Relaxed structures: Ta11MoMn4Ga8C8

A second Mo atom was put on Ta sites at different distances from the first, in Mo-doped Ta3MnGa2C2. All runs used one cell of 32 atoms, in which the atoms and the lattice relaxed.

Ta11MoMn4Ga8C8 (P3m1), spin-polarized, relaxed in PBEsol:
{"group": "P3m1", "cell": {"a": 6.117, "c": 12.976}, "sites": [["C", "1b", "1/3", "2/3", 0.4269], ["C", "1b", "1/3", "2/3", 0.9006], ["C", "3d", 0.3344, 0.1672, 0.9], ["C", "3d", 0.3352, 0.1676, 0.4264], ["Ga", "1a", 0, 0, 0.6897], ["Ga", "1c", "2/3", "1/3", 0.1661], ["Ga", "3d", 0.001, 0.5005, 0.6895], ["Ga", "3d", 0.1626, 0.3253, 0.1676], ["Mn", "1c", "2/3", "1/3", 0.8393], ["Mn", "3d", 0.1672, 0.3343, 0.8391], ["Mo", "1a", 0, 0, 0.3344], ["Ta", "1a", 0, 0, 0.9981], ["Ta", "1c", "2/3", "1/3", 0.522], ["Ta", "3d", 0, 0.5, 0.0007], ["Ta", "3d", 0.0004, 0.5002, 0.332], ["Ta", "3d", 0.1664, 0.3327, 0.5207]]}

Ta11MoMn4Ga8C8 (P3m1), spin-polarized, relaxed in r2SCAN (doubtful):
{"group": "P3m1", "cell": {"a": 6.189, "c": 13.147}, "sites": [["C", "1b", "1/3", "2/3", 0.4251], ["C", "1b", "1/3", "2/3", 0.9141], ["C", "3d", 0.3346, 0.1673, 0.9134], ["C", "3d", 0.3366, 0.1683, 0.4248], ["Ga", "1a", 0, 0, 0.683], ["Ga", "1c", "2/3", "1/3", 0.1681], ["Ga", "3d", 0.0013, 0.5007, 0.6828], ["Ga", "3d", 0.1614, 0.3229, 0.1692], ["Mn", "1c", "2/3", "1/3", 0.8322], ["Mn", "3d", 0.1676, 0.3351, 0.832], ["Mo", "1a", 0, 0, 0.3344], ["Ta", "1a", 0, 0, 0.0009], ["Ta", "1c", "2/3", "1/3", 0.5196], ["Ta", "3d", 0.0001, 0.5, 0.0043], ["Ta", "3d", 0.0002, 0.5001, 0.3316], ["Ta", "3d", 0.1662, 0.3325, 0.5177]]}

Ta5MoMn2Ga4C4 (Cm), close pair, spin-polarized, relaxed in PBEsol:
{"group": "Cm", "cell": {"a": 10.577, "b": 6.108, "c": 12.956, "beta": 90.01}, "sites": [["C", "2a", 0.1657, 0.5, 0.4278], ["C", "2a", 0.1664, 0.5, 0.9003], ["C", "2a", 0.1671, 0, 0.8988], ["C", "2a", 0.1676, 0, 0.4271], ["C", "4b", 0.4165, 0.2489, 0.8997], ["C", "4b", 0.4166, 0.2478, 0.4275], ["Ga", "2a", 0.0005, 0.5, 0.6895], ["Ga", "2a", 0.333, 0, 0.1665], ["Ga", "2a", 0.3373, 0.5, 0.1678], ["Ga", "2a", 0.4947, 0.5, 0.6884], ["Ga", "4b", 0.0814, 0.2436, 0.168], ["Ga", "4b", 0.2525, 0.2591, 0.6883], ["Mn", "2a", 0.3328, 0.5, 0.8416], ["Mn", "2a", 0.3336, 0, 0.8376], ["Mn", "4b", 0.0835, 0.2512, 0.8378], ["Mo", "2a", 0.3333, 0.5, 0.5173], ["Mo", "2a", 0.4999, 0.5, 0.3362], ["Ta", "2a", 0, 0.5, 0.0009], ["Ta", "2a", 0.0002, 0.5, 0.3319], ["Ta", "2a", 0.0003, 0, 0.9981], ["Ta", "2a", 0.3331, 0, 0.5228], ["Ta", "4b", 0.0833, 0.2494, 0.5214], ["Ta", "4b", 0.2499, 0.2495, 0.0006], ["Ta", "4b", 0.2501, 0.2505, 0.333]]}

Ta5MoMn2Ga4C4 (Cm), close pair, spin-polarized, relaxed in r2SCAN (doubtful):
{"group": "Cm", "cell": {"a": 10.71, "b": 6.185, "c": 13.106, "beta": 90.0}, "sites": [["C", "2a", 0.3317, 0.5, 0.5745], ["C", "2a", 0.3326, 0.5, 0.0875], ["C", "2a", 0.3335, 0, 0.0861], ["C", "2a", 0.3348, 0, 0.5742], ["C", "4b", 0.0835, 0.2539, 0.5744], ["C", "4b", 0.0835, 0.2512, 0.0867], ["Ga", "2a", 0.0042, 0, 0.3184], ["Ga", "2a", 0.1616, 0, 0.8304], ["Ga", "2a", 0.1677, 0.5, 0.8315], ["Ga", "2a", 0.4992, 0, 0.3171], ["Ga", "4b", 0.2483, 0.243, 0.3186], ["Ga", "4b", 0.4188, 0.2587, 0.8303], ["Mn", "2a", 0.1662, 0.5, 0.1693], ["Mn", "2a", 0.1675, 0, 0.1668], ["Mn", "4b", 0.4164, 0.2483, 0.1692], ["Mo", "2a", 0.0001, 0, 0.6637], ["Mo", "2a", 0.1666, 0, 0.4846], ["Ta", "2a", 0.1669, 0.5, 0.4799], ["Ta", "2a", 0.4997, 0, 0.669], ["Ta", "2a", 0.4997, 0.5, 0.999], ["Ta", "2a", 0.4999, 0, 0.9953], ["Ta", "4b", 0.2499, 0.2493, 0.667], ["Ta", "4b", 0.25, 0.2503, 0.9958], ["Ta", "4b", 0.4169, 0.2507, 0.4818]]}

Ta5MoMn2Ga4C4 (P3m1), middle pair, spin-polarized, relaxed in PBEsol:
{"group": "P3m1", "cell": {"a": 6.103, "c": 12.97}, "sites": [["C", "1b", "1/3", "2/3", 0.4275], ["C", "1b", "1/3", "2/3", 0.8994], ["C", "3d", 0.3333, 0.1666, 0.4274], ["C", "3d", 0.3337, 0.1669, 0.9], ["Ga", "1a", 0, 0, 0.6897], ["Ga", "1c", "2/3", "1/3", 0.1663], ["Ga", "3d", 0.1633, 0.3266, 0.1681], ["Ga", "3d", 0.5047, 0.0093, 0.6881], ["Mn", "1c", "2/3", "1/3", 0.8415], ["Mn", "3d", 0.1669, 0.3338, 0.8376], ["Mo", "1a", 0, 0, 0.3336], ["Mo", "1c", "2/3", "1/3", 0.5198], ["Ta", "1a", 0, 0, 0.9984], ["Ta", "3d", 0.0006, 0.5003, 0.0007], ["Ta", "3d", 0.1666, 0.3331, 0.5213], ["Ta", "3d", 0.5, 0.0001, 0.3332]]}

Ta5MoMn2Ga4C4 (P3m1), middle pair, spin-polarized, relaxed in r2SCAN (doubtful):
{"group": "P3m1", "cell": {"a": 6.177, "c": 13.13}, "sites": [["C", "1b", "1/3", "2/3", 0.4258], ["C", "1b", "1/3", "2/3", 0.9131], ["C", "3d", 0.3337, 0.1668, 0.4257], ["C", "3d", 0.334, 0.167, 0.9132], ["Ga", "1a", 0, 0, 0.6832], ["Ga", "1c", "2/3", "1/3", 0.1682], ["Ga", "3d", 0.1633, 0.3267, 0.1698], ["Ga", "3d", 0.5028, 0.0056, 0.6814], ["Mn", "1c", "2/3", "1/3", 0.8331], ["Mn", "3d", 0.1671, 0.3342, 0.8309], ["Mo", "1a", 0, 0, 0.3324], ["Mo", "1c", "2/3", "1/3", 0.5191], ["Ta", "1a", 0, 0, 0.0016], ["Ta", "3d", 0.0005, 0.5002, 0.004], ["Ta", "3d", 0.1663, 0.3326, 0.5181], ["Ta", "3d", 0.5002, 0.0004, 0.3332]]}

Ta5MoMn2Ga4C4 (Cm), far pair, spin-polarized, relaxed in PBEsol:
{"group": "Cm", "cell": {"a": 10.572, "b": 6.104, "c": 12.974, "beta": 90.0}, "sites": [["C", "2a", 0.1659, 0.5, 0.0968], ["C", "2a", 0.1671, 0.5, 0.5733], ["C", "2a", 0.1672, 0, 0.0997], ["C", "2a", 0.1674, 0, 0.5742], ["C", "4b", 0.416, 0.2495, 0.5739], ["C", "4b", 0.4168, 0.2483, 0.0974], ["Ga", "2a", 0.0004, 0.5, 0.3104], ["Ga", "2a", 0.0006, 0, 0.31], ["Ga", "2a", 0.3364, 0, 0.8356], ["Ga", "2a", 0.3371, 0.5, 0.8328], ["Ga", "4b", 0.0804, 0.2492, 0.8343], ["Ga", "4b", 0.2495, 0.2496, 0.3102], ["Mn", "2a", 0.3328, 0.5, 0.1633], ["Mn", "2a", 0.3348, 0, 0.1601], ["Mn", "4b", 0.0828, 0.2529, 0.1602], ["Mo", "2a", 0.5, 0.5, 0.6673], ["Mo", "2a", 0.5, 0, 0.9999], ["Ta", "2a", 0.0003, 0.5, 0.667], ["Ta", "2a", 0.0006, 0, 0.0014], ["Ta", "2a", 0.3331, 0, 0.478], ["Ta", "2a", 0.3335, 0.5, 0.479], ["Ta", "4b", 0.0832, 0.2494, 0.4792], ["Ta", "4b", 0.2498, 0.2493, 0.999], ["Ta", "4b", 0.2498, 0.2501, 0.669]]}

Ta5MoMn2Ga4C4 (Cm), far pair, spin-polarized, relaxed in r2SCAN (doubtful):
{"group": "Cm", "cell": {"a": 10.669, "b": 6.159, "c": 13.146, "beta": 90.0}, "sites": [["C", "2a", 0.332, 0.5, 0.4245], ["C", "2a", 0.3327, 0.5, 0.9117], ["C", "2a", 0.3328, 0, 0.4251], ["C", "2a", 0.3336, 0, 0.9132], ["C", "4b", 0.0835, 0.2511, 0.9124], ["C", "4b", 0.0843, 0.2513, 0.4248], ["Ga", "2a", 0.1625, 0, 0.1687], ["Ga", "2a", 0.1636, 0.5, 0.1662], ["Ga", "2a", 0.4988, 0.5, 0.6842], ["Ga", "2a", 0.4996, 0, 0.6841], ["Ga", "4b", 0.2509, 0.2511, 0.6841], ["Ga", "4b", 0.4201, 0.2516, 0.1673], ["Mn", "2a", 0.165, 0.5, 0.8349], ["Mn", "2a", 0.1674, 0, 0.8319], ["Mn", "4b", 0.4172, 0.2462, 0.8348], ["Mo", "2a", 0.0001, 0, 0.3322], ["Mo", "2a", 0.0002, 0.5, 0.0036], ["Ta", "2a", 0.1663, 0, 0.5186], ["Ta", "2a", 0.1668, 0.5, 0.5199], ["Ta", "2a", 0.4996, 0.5, 0.0012], ["Ta", "2a", 0.4997, 0, 0.3327], ["Ta", "4b", 0.2501, 0.2504, 0.004], ["Ta", "4b", 0.2501, 0.2499, 0.3306], ["Ta", "4b", 0.4168, 0.2508, 0.5183]]}

Ta3MnGa2C2 (P3m1), spin-polarized, relaxed in PBEsol:
{"group": "P3m1", "cell": {"a": 3.062, "c": 13.005}, "sites": [["C", "1a", 0, 0, 0.1002], ["C", "1a", 0, 0, 0.5726], ["Ga", "1b", "1/3", "2/3", 0.3099], ["Ga", "1c", "2/3", "1/3", 0.834], ["Mn", "1c", "2/3", "1/3", 0.1605], ["Ta", "1b", "1/3", "2/3", 0.0005], ["Ta", "1b", "1/3", "2/3", 0.6679], ["Ta", "1c", "2/3", "1/3", 0.478]]}
